Crystal record: ZrNbV2Ge2 (P4mm)

The starting structure is a calculated one from the Open Quantum Materials Database.

Method
Our DFT code relaxed the cell in r2SCAN, with our DFT code's soft PAW datasets, plane waves to 500 eV, Gaussian smearing of 0.1 eV. A copy was also relaxed with the hybrid HSE06 (our DFT code).

Computing times, on virtual CPUs of a shared AMD EPYC server
Method | k-points | One run
r2SCAN (our DFT code) | 11×11×6 | 52 s on 1 CPU
r2SCAN+SOC (our DFT code) | 11×11×6 | 2.8 min on 1 CPU
TM (VASP) | 11×11×6 | not given
mBEEF (VASP) | 11×11×6 | not given
HSE06 (our DFT code) | 9×9×5 | 76 s on 4 CPUs
One run is the wall time to compute the 6-atom cell from scratch, at fixed geometry with those k-points, plus any analysis of its bands, orbitals and charges, which differs between methods.

The plasma energy is the unscreened one, from the bands' slopes on the Fermi surface, which was sampled on a fine grid of its own, and not on the k-mesh. It is not the plasmon's energy, which is shifted by transitions between bands. Among metals that have been measured, Drude fits to optical data mostly come within 10% of such values for simple and noble metals. They are up to about 40% lower for transition metals and their compounds, and lower still for strongly correlated ones. The mean over directions is a root mean square, and can be far from the value in any one direction: here the values in the basal plane and along c differ by a factor of up to 1.6. The resistivity is only the part that phonons cause in a perfect, ordered crystal, by the Boltzmann equation with harmonic phonons and no thermal expansion. In tests, half of 74 compounds measured 1.1 to 2 times r2SCAN's value, or 1.2 to 2.1 times PBEsol's, in part from their defects. A quarter measured more, carbides often several times as much, and a few about a third less than was computed. The mean over directions is the inverse of the mean conductivity, and is near a polycrystal's value. HSE06 tends to make a metal's bands too wide and its moments too large, so a GGA is often nearer to measurement.

Structure
data_ZrNbV2Ge2
_symmetry_space_group_name_H-M 'P4mm'
_symmetry_Int_Tables_number 99
_cell_length_a 3.649
_cell_length_b 3.649
_cell_length_c 7.232
_cell_angle_alpha 90
_cell_angle_beta 90
_cell_angle_gamma 90
loop_
_atom_site_label
_atom_site_fract_x
_atom_site_fract_y
_atom_site_fract_z
V1 0 0.5 0.6325
Ge1 0 0 0.3807
Ge2 0.5 0.5 0.885
Zr1 0 0 0.0001
Nb1 0.5 0.5 0.2753

Properties
Formation energy (eV/atom): r2SCAN gives −0.638, HSE06 gives −0.722
Volume per atom (Å³): r2SCAN gives 16.05, HSE06 gives 15.86
Resistivity from phonons at 300 K (mean over directions), in μΩ cm: r2SCAN gives 26.9
Drude plasma energy (mean over directions), in eV: r2SCAN gives 3.39

It has no band gap in r2SCAN, and the states at the Fermi level are mainly V d and Nb d. It has none in HSE06 either. Local-orbital BLYP in the program SIESTA disagrees on the formation energy, giving −0.420 eV/atom.

Stability
At 0 K, r2SCAN finds no imaginary vibration in a supercell of 192 atoms.